Relaxed structures: NaMnO2

A uniaxial stress strained NaMnO2 along [001]. Positive strain is tensile. The atoms and the rest of the lattice relaxed, so that the only stress is the imposed one.

NaMnO2 (P-1), -0.5% uniaxial strain along [001], spin-polarized, relaxed in PBE:
{"group": "P-1", "cell": {"a": 2.853, "b": 3.269, "c": 5.547, "alpha": 79.36, "beta": 75.44, "gamma": 64.13}, "sites": [["Mn", "1a", 0, 0, 0], ["Na", "1h", 0.5, 0.5, 0.5], ["O", "2i", 0.3018, 0.1884, 0.2075]]}

NaMnO2 (P-1), +0.5% uniaxial strain along [001], spin-polarized, relaxed in PBE:
{"group": "P-1", "cell": {"a": 2.851, "b": 3.259, "c": 5.6, "alpha": 87.9, "beta": 75.32, "gamma": 64.2}, "sites": [["Mn", "1a", 0, 0, 0], ["Na", "1g", 0, 0.5, 0.5], ["O", "2i", 0.4921, 0.8128, 0.207]]}

NaMnO2 (P-1), +1% uniaxial strain along [001], spin-polarized, relaxed in PBE:
{"group": "P-1", "cell": {"a": 2.85, "b": 3.254, "c": 5.617, "alpha": 88.0, "beta": 75.6, "gamma": 64.23}, "sites": [["Mn", "1a", 0, 0, 0], ["Na", "1g", 0, 0.5, 0.5], ["O", "2i", 0.4929, 0.8135, 0.2067]]}

NaMnO2 (P-1), +1% uniaxial strain along [001], other dimensions held, spin-polarized, relaxed in PBE:
{"group": "P-1", "cell": {"a": 2.854, "b": 3.265, "c": 5.625, "alpha": 88.01, "beta": 75.45, "gamma": 64.13}, "sites": [["Mn", "1a", 0, 0, 0], ["Na", "1g", 0, 0.5, 0.5], ["O", "2i", 0.4923, 0.8142, 0.2063]]}
